Relaxed structures: NiZnInSb

Films of NiZnInSb with (11-20) faces were cut to different thicknesses. Each has the bulk's composition, and bare surfaces. Indices refer to the conventional cell of the ordered crystal (P3m1). The in-plane lattice was held at the bulk's, and all atoms relaxed.

The (11-20) surface of NiZnInSb (P3m1), 4.2 Å film, relaxed in PBE (VASP):
8
Lattice="5.0821 0 0 0 7.3481 0 0 0 15.1212" pbc="T T F"
In 4.145 1.843 5.934
Sb 0.963 5.506 6.19
Zn 2.555 0 7.552
Ni 5.042 0 7.554
Zn 2.555 3.674 7.569
Ni 5.042 3.674 7.567
Sb 0.963 1.832 8.931
In 4.145 5.517 9.187

The (11-20) surface of NiZnInSb (P3m1), 6.4 Å film, relaxed in PBE (VASP):
12
Lattice="5.0821 0 0 0 7.3481 0 0 0 17.2425" pbc="T T F"
Sb 0.888 6.09 6.335
In 4.098 1.236 6.492
Zn 2.595 3.78 6.503
Ni 0.041 3.696 6.682
Sb 1.102 2.357 8.621
In 4.051 4.977 8.621
Zn 2.464 7.184 8.621
Ni 0.009 7.314 8.621
Ni 0.041 3.696 10.56
Zn 2.595 3.78 10.74
In 4.098 1.236 10.75
Sb 0.888 6.09 10.908

The (11-20) surface of NiZnInSb (P3m1), 8.5 Å film, relaxed in PBE (VASP):
16
Lattice="5.0821 0 0 0 7.3481 0 0 0 19.3637" pbc="T T F"
In 4.123 1.305 6.425
Sb 0.876 6.104 6.366
Zn 2.6 3.838 6.522
Ni 0.022 3.742 6.707
Zn 2.531 7.234 8.392
Sb 1.083 2.383 8.611
Ni 0.022 7.266 8.609
In 3.989 4.868 8.776
In 3.989 1.194 10.587
Ni 0.022 3.592 10.755
Sb 1.083 6.057 10.753
Zn 2.531 3.56 10.972
Ni 0.022 0.068 12.657
Zn 2.6 0.164 12.841
In 4.123 4.979 12.939
Sb 0.876 2.43 12.998
